Orthorhombic Ba2CaAs2 from first principles

Ba2CaAs2 was derived from Ba2CdAs2 (Cmc21) by replacing Cd by Ca.

PBEsol: plane-wave DFT, gave the structure
MACE-MPA-0: machine-learned potential, relaxed for itself

Computing times, on virtual CPUs of a shared Intel Xeon (Granite Rapids) server
Method | k-points | One run
PBEsol | 7×7×4 | 2 min on 2 CPUs
MACE-MPA-0 | n/a | under 1 s on 1 CPU
One run is the wall time to compute the 10-atom cell from scratch, at fixed geometry with those k-points, plus any analysis of its bands, orbitals and charges, which differs between methods.

Property | PBEsol | MACE-MPA-0
Band gap (eV) | 0.84 | n/a
Formation energy (eV/atom) | −1.145 | −1.129
Volume per atom (Å³) | 34.64 | 36.73
Bulk modulus (GPa) | n/a | 29
Harmonic-mean electron mass (m_e) | 0.377 | n/a
Harmonic-mean hole mass (m_e) | 0.46 | n/a

In PBEsol the gap is direct.

At 0 K, MACE-MPA-0 finds no imaginary vibration in a supercell of 20 atoms.

The crystal is orthorhombic (Cmc21). Its primitive cell in fractional coordinates:
a, b, c = 9.218, 9.218, 8.252 Å; α, β, γ = 90°, 90°, 150.4°
As 0.0572 0.9428 0.4322
As 0.9428 0.0572 0.9322
As 0.3238 0.6762 0.4978
As 0.6762 0.3238 0.9978
Ca 0.0945 0.9055 0.0853
Ca 0.9055 0.0945 0.5853
Ba 0.2972 0.7028 0.8895
Ba 0.7028 0.2972 0.3895
Ba 0.4551 0.5449 0.2292
Ba 0.5449 0.4551 0.7292